Relaxed structures: V2Pt3

Biaxial strain was applied to V2Pt3 in the (100) plane. Positive strain is tensile. Indices refer to the conventional cell of the ordered crystal (Immm). On the cubic axes of the simpler crystal in which V and Pt aren't told apart, (100) is of the type {110}. The atoms and the rest of the lattice relaxed, so that the only stress is the imposed one.

V2Pt3 (Immm), -3% biaxial strain in the (100) plane, relaxed in r2SCAN (VASP):
{"group": "Immm", "cell": {"a": 2.77, "b": 3.711, "c": 13.41}, "sites": [["Pt", "2a", 0, 0, 0], ["Pt", "4i", 0, 0, 0.1955], ["V", "4i", 0, 0, 0.3966]]}

V2Pt3 (Immm), -3% biaxial strain in the (100) plane, relaxed in PBEsol (VASP):
{"group": "Immm", "cell": {"a": 2.752, "b": 3.693, "c": 13.291}, "sites": [["Pt", "2a", 0, 0, 0], ["Pt", "4i", 0, 0, 0.1957], ["V", "4i", 0, 0, 0.3969]]}

V2Pt3 (Immm), -1.5% biaxial strain in the (100) plane, relaxed in r2SCAN (VASP):
{"group": "Immm", "cell": {"a": 2.735, "b": 3.768, "c": 13.618}, "sites": [["Pt", "2a", 0, 0, 0], ["Pt", "4i", 0, 0, 0.1951], ["V", "4i", 0, 0, 0.396]]}

V2Pt3 (Immm), -1.5% biaxial strain in the (100) plane, relaxed in PBEsol (VASP):
{"group": "Immm", "cell": {"a": 2.718, "b": 3.75, "c": 13.497}, "sites": [["Pt", "2a", 0, 0, 0], ["Pt", "4i", 0, 0, 0.1953], ["V", "4i", 0, 0, 0.3964]]}

V2Pt3 (Immm), +1.5% biaxial strain in the (100) plane, relaxed in r2SCAN (VASP):
{"group": "Immm", "cell": {"a": 2.69, "b": 3.883, "c": 14.032}, "sites": [["Pt", "2a", 0, 0, 0], ["Pt", "4i", 0, 0, 0.1945], ["V", "4i", 0, 0, 0.395]]}

V2Pt3 (Immm), +1.5% biaxial strain in the (100) plane, relaxed in PBEsol (VASP):
{"group": "Immm", "cell": {"a": 2.674, "b": 3.865, "c": 13.908}, "sites": [["Pt", "2a", 0, 0, 0], ["Pt", "4i", 0, 0, 0.1947], ["V", "4i", 0, 0, 0.3953]]}

V2Pt3 (Immm), +3% biaxial strain in the (100) plane, relaxed in r2SCAN (VASP):
{"group": "Immm", "cell": {"a": 2.672, "b": 3.941, "c": 14.24}, "sites": [["Pt", "2a", 0, 0, 0], ["Pt", "4i", 0, 0, 0.1942], ["V", "4i", 0, 0, 0.3945]]}

V2Pt3 (Immm), +3% biaxial strain in the (100) plane, relaxed in PBEsol (VASP):
{"group": "Immm", "cell": {"a": 2.657, "b": 3.922, "c": 14.113}, "sites": [["Pt", "2a", 0, 0, 0], ["Pt", "4i", 0, 0, 0.1944], ["V", "4i", 0, 0, 0.3948]]}

V2Pt3 (Immm), +3% biaxial strain in the (100) plane, other dimensions held, relaxed in r2SCAN (VASP):
{"group": "Immm", "cell": {"a": 2.71, "b": 3.941, "c": 14.24}, "sites": [["Pt", "2a", 0, 0, 0], ["Pt", "4i", 0, 0, 0.1942], ["V", "4i", 0, 0, 0.3941]]}

V2Pt3 (Immm), +3% biaxial strain in the (100) plane, other dimensions held, relaxed in PBEsol (VASP):
{"group": "Immm", "cell": {"a": 2.694, "b": 3.922, "c": 14.113}, "sites": [["Pt", "2a", 0, 0, 0], ["Pt", "4i", 0, 0, 0.1944], ["V", "4i", 0, 0, 0.3944]]}
